Relaxed structures: Cr8InGa

Shear strain was applied to Cr8InGa between [110] and [001]. The strain is the decrease of the right angle between them, in hundredths of a radian. Only the atoms relaxed in the strained cells.

Cr8InGa (P4/m), spin-polarized, relaxed in PBEsol (GPAW):
{"group": "P4/m", "cell": {"a": 6.53, "c": 2.931}, "sites": [["Cr", "4j", 0.1913, 0.3959, 0], ["Cr", "4k", 0.116, 0.6772, 0.5], ["Ga", "1d", 0.5, 0.5, 0.5], ["In", "1a", 0, 0, 0]]}

Cr8InGa (P4/m), +1.5% shear strain between [110] and [001], spin-polarized, relaxed in PBEsol (GPAW):
{"group": "P-1", "cell": {"a": 2.931, "b": 6.53, "c": 6.53, "alpha": 90.0, "beta": 89.39, "gamma": 89.39}, "sites": [["Cr", "2i", 0.0014, 0.6041, 0.1913], ["Cr", "2i", 0.002, 0.1913, 0.3959], ["Cr", "2i", 0.4976, 0.884, 0.3228], ["Cr", "2i", 0.4986, 0.3228, 0.116], ["Ga", "1h", 0.5, 0.5, 0.5], ["In", "1a", 0, 0, 0]]}

Cr8InGa (P4/m), +3% shear strain between [110] and [001], spin-polarized, relaxed in PBEsol (GPAW):
{"group": "P-1", "cell": {"a": 2.931, "b": 6.53, "c": 6.53, "alpha": 89.99, "beta": 88.78, "gamma": 88.78}, "sites": [["Cr", "2i", 0.0028, 0.6041, 0.1913], ["Cr", "2i", 0.004, 0.1912, 0.3959], ["Cr", "2i", 0.4952, 0.884, 0.3228], ["Cr", "2i", 0.4971, 0.3229, 0.1159], ["Ga", "1h", 0.5, 0.5, 0.5], ["In", "1a", 0, 0, 0]]}

Cr8InGa (P4/m), +4.5% shear strain between [110] and [001], spin-polarized, relaxed in PBEsol (GPAW):
{"group": "P-1", "cell": {"a": 2.931, "b": 6.53, "c": 6.53, "alpha": 89.99, "beta": 88.18, "gamma": 88.18}, "sites": [["Cr", "2i", 0.0043, 0.6043, 0.1913], ["Cr", "2i", 0.006, 0.1912, 0.3959], ["Cr", "2i", 0.4928, 0.8841, 0.3229], ["Cr", "2i", 0.4956, 0.3231, 0.1157], ["Ga", "1h", 0.5, 0.5, 0.5], ["In", "1a", 0, 0, 0]]}
